Relaxed structures: MgCdPt2In2

Biaxial strain was applied to MgCdPt2In2 in the (001) plane. Positive strain is tensile. The atoms and the rest of the lattice relaxed, so that the only stress is the imposed one.

MgCdPt2In2 (P-4m2), relaxed in HSEsol:
{"group": "P-4m2", "cell": {"a": 4.48, "c": 6.24}, "sites": [["Cd", "1a", 0, 0, 0], ["In", "1b", 0.5, 0.5, 0], ["In", "1d", 0, 0, 0.5], ["Mg", "1c", 0.5, 0.5, 0.5], ["Pt", "2g", 0, 0.5, 0.7449]]}

MgCdPt2In2 (P-4m2), -2% biaxial strain in the (001) plane, relaxed in r2SCAN:
{"group": "P-4m2", "cell": {"a": 4.413, "c": 6.49}, "sites": [["Cd", "1a", 0, 0, 0], ["In", "1b", 0.5, 0.5, 0], ["In", "1d", 0, 0, 0.5], ["Mg", "1c", 0.5, 0.5, 0.5], ["Pt", "2g", 0, 0.5, 0.7438]]}

MgCdPt2In2 (P-4m2), -2% biaxial strain in the (001) plane, relaxed in PBEsol:
{"group": "P-4m2", "cell": {"a": 4.391, "c": 6.459}, "sites": [["Cd", "1a", 0, 0, 0], ["In", "1b", 0.5, 0.5, 0], ["In", "1d", 0, 0, 0.5], ["Mg", "1c", 0.5, 0.5, 0.5], ["Pt", "2g", 0, 0.5, 0.7448]]}

MgCdPt2In2 (P-4m2), -2% biaxial strain in the (001) plane, relaxed in HSEsol:
{"group": "P-4m2", "cell": {"a": 4.388, "c": 6.478}, "sites": [["Cd", "1a", 0, 0, 0], ["In", "1b", 0.5, 0.5, 0], ["In", "1d", 0, 0, 0.5], ["Mg", "1c", 0.5, 0.5, 0.5], ["Pt", "2g", 0, 0.5, 0.7442]]}

MgCdPt2In2 (P-4m2), -2% biaxial strain in the (001) plane, relaxed in HSE06:
{"group": "P-4m2", "cell": {"a": 4.433, "c": 6.547}, "sites": [["Cd", "1a", 0, 0, 0], ["In", "1b", 0.5, 0.5, 0], ["In", "1d", 0, 0, 0.5], ["Mg", "1c", 0.5, 0.5, 0.5], ["Pt", "2g", 0, 0.5, 0.7431]]}

MgCdPt2In2 (P-4m2), -1% biaxial strain in the (001) plane, relaxed in r2SCAN:
{"group": "P-4m2", "cell": {"a": 4.458, "c": 6.403}, "sites": [["Cd", "1a", 0, 0, 0], ["In", "1b", 0.5, 0.5, 0], ["In", "1d", 0, 0, 0.5], ["Mg", "1c", 0.5, 0.5, 0.5], ["Pt", "2g", 0, 0.5, 0.7439]]}

MgCdPt2In2 (P-4m2), -1% biaxial strain in the (001) plane, relaxed in PBEsol:
{"group": "P-4m2", "cell": {"a": 4.436, "c": 6.37}, "sites": [["Cd", "1a", 0, 0, 0], ["In", "1b", 0.5, 0.5, 0], ["In", "1d", 0, 0, 0.5], ["Mg", "1c", 0.5, 0.5, 0.5], ["Pt", "2g", 0, 0.5, 0.7449]]}

MgCdPt2In2 (P-4m2), -1% biaxial strain in the (001) plane, relaxed in HSEsol:
{"group": "P-4m2", "cell": {"a": 4.433, "c": 6.359}, "sites": [["Cd", "1a", 0, 0, 0], ["In", "1b", 0.5, 0.5, 0], ["In", "1d", 0, 0, 0.5], ["Mg", "1c", 0.5, 0.5, 0.5], ["Pt", "2g", 0, 0.5, 0.7446]]}

MgCdPt2In2 (P-4m2), -1% biaxial strain in the (001) plane, relaxed in HSE06:
{"group": "P-4m2", "cell": {"a": 4.478, "c": 6.43}, "sites": [["Cd", "1a", 0, 0, 0], ["In", "1b", 0.5, 0.5, 0], ["In", "1d", 0, 0, 0.5], ["Mg", "1c", 0.5, 0.5, 0.5], ["Pt", "2g", 0, 0.5, 0.7433]]}

MgCdPt2In2 (P-4m2), +1% biaxial strain in the (001) plane, relaxed in r2SCAN:
{"group": "P-4m2", "cell": {"a": 4.548, "c": 6.254}, "sites": [["Cd", "1a", 0, 0, 0], ["In", "1b", 0.5, 0.5, 0], ["In", "1d", 0, 0, 0.5], ["Mg", "1c", 0.5, 0.5, 0.5], ["Pt", "2g", 0, 0.5, 0.7443]]}

MgCdPt2In2 (P-4m2), +1% biaxial strain in the (001) plane, relaxed in PBEsol:
{"group": "P-4m2", "cell": {"a": 4.525, "c": 6.221}, "sites": [["Cd", "1a", 0, 0, 0], ["In", "1b", 0.5, 0.5, 0], ["In", "1d", 0, 0, 0.5], ["Mg", "1c", 0.5, 0.5, 0.5], ["Pt", "2g", 0, 0.5, 0.7453]]}

MgCdPt2In2 (P-4m2), +1% biaxial strain in the (001) plane, relaxed in HSEsol:
{"group": "P-4m2", "cell": {"a": 4.523, "c": 6.164}, "sites": [["Cd", "1a", 0, 0, 0], ["In", "1b", 0.5, 0.5, 0], ["In", "1d", 0, 0, 0.5], ["Mg", "1c", 0.5, 0.5, 0.5], ["Pt", "2g", 0, 0.5, 0.7453]]}

MgCdPt2In2 (P-4m2), +1% biaxial strain in the (001) plane, relaxed in HSE06:
{"group": "P-4m2", "cell": {"a": 4.569, "c": 6.23}, "sites": [["Cd", "1a", 0, 0, 0], ["In", "1b", 0.5, 0.5, 0], ["In", "1d", 0, 0, 0.5], ["Mg", "1c", 0.5, 0.5, 0.5], ["Pt", "2g", 0, 0.5, 0.7438]]}

MgCdPt2In2 (P-4m2), +2% biaxial strain in the (001) plane, relaxed in r2SCAN:
{"group": "P-4m2", "cell": {"a": 4.593, "c": 6.189}, "sites": [["Cd", "1a", 0, 0, 0], ["In", "1b", 0.5, 0.5, 0], ["In", "1d", 0, 0, 0.5], ["Mg", "1c", 0.5, 0.5, 0.5], ["Pt", "2g", 0, 0.5, 0.7445]]}

MgCdPt2In2 (P-4m2), +2% biaxial strain in the (001) plane, relaxed in PBEsol:
{"group": "P-4m2", "cell": {"a": 4.57, "c": 6.155}, "sites": [["Cd", "1a", 0, 0, 0], ["In", "1b", 0.5, 0.5, 0], ["In", "1d", 0, 0, 0.5], ["Mg", "1c", 0.5, 0.5, 0.5], ["Pt", "2g", 0, 0.5, 0.7455]]}

MgCdPt2In2 (P-4m2), +2% biaxial strain in the (001) plane, relaxed in HSEsol:
{"group": "P-4m2", "cell": {"a": 4.568, "c": 6.093}, "sites": [["Cd", "1a", 0, 0, 0], ["In", "1b", 0.5, 0.5, 0], ["In", "1d", 0, 0, 0.5], ["Mg", "1c", 0.5, 0.5, 0.5], ["Pt", "2g", 0, 0.5, 0.7456]]}

MgCdPt2In2 (P-4m2), +2% biaxial strain in the (001) plane, relaxed in HSE06:
{"group": "P-4m2", "cell": {"a": 4.614, "c": 6.155}, "sites": [["Cd", "1a", 0, 0, 0], ["In", "1b", 0.5, 0.5, 0], ["In", "1d", 0, 0, 0.5], ["Mg", "1c", 0.5, 0.5, 0.5], ["Pt", "2g", 0, 0.5, 0.7441]]}

MgCdPt2In2 (P-4m2), +2% biaxial strain in the (001) plane, other dimensions held, relaxed in r2SCAN:
{"group": "P-4m2", "cell": {"a": 4.593, "c": 6.325}, "sites": [["Cd", "1a", 0, 0, 0], ["In", "1b", 0.5, 0.5, 0], ["In", "1d", 0, 0, 0.5], ["Mg", "1c", 0.5, 0.5, 0.5], ["Pt", "2g", 0, 0.5, 0.7445]]}

MgCdPt2In2 (P-4m2), +2% biaxial strain in the (001) plane, other dimensions held, relaxed in PBEsol:
{"group": "P-4m2", "cell": {"a": 4.57, "c": 6.292}, "sites": [["Cd", "1a", 0, 0, 0], ["In", "1b", 0.5, 0.5, 0], ["In", "1d", 0, 0, 0.5], ["Mg", "1c", 0.5, 0.5, 0.5], ["Pt", "2g", 0, 0.5, 0.7456]]}

MgCdPt2In2 (P-4m2), +2% biaxial strain in the (001) plane, other dimensions held, relaxed in HSEsol:
{"group": "P-4m2", "cell": {"a": 4.568, "c": 6.247}, "sites": [["Cd", "1a", 0, 0, 0], ["In", "1b", 0.5, 0.5, 0], ["In", "1d", 0, 0, 0.5], ["Mg", "1c", 0.5, 0.5, 0.5], ["Pt", "2g", 0, 0.5, 0.7455]]}

MgCdPt2In2 (P-4m2), +2% biaxial strain in the (001) plane, other dimensions held, relaxed in HSE06:
{"group": "P-4m2", "cell": {"a": 4.614, "c": 6.31}, "sites": [["Cd", "1a", 0, 0, 0], ["In", "1b", 0.5, 0.5, 0], ["In", "1d", 0, 0, 0.5], ["Mg", "1c", 0.5, 0.5, 0.5], ["Pt", "2g", 0, 0.5, 0.7439]]}
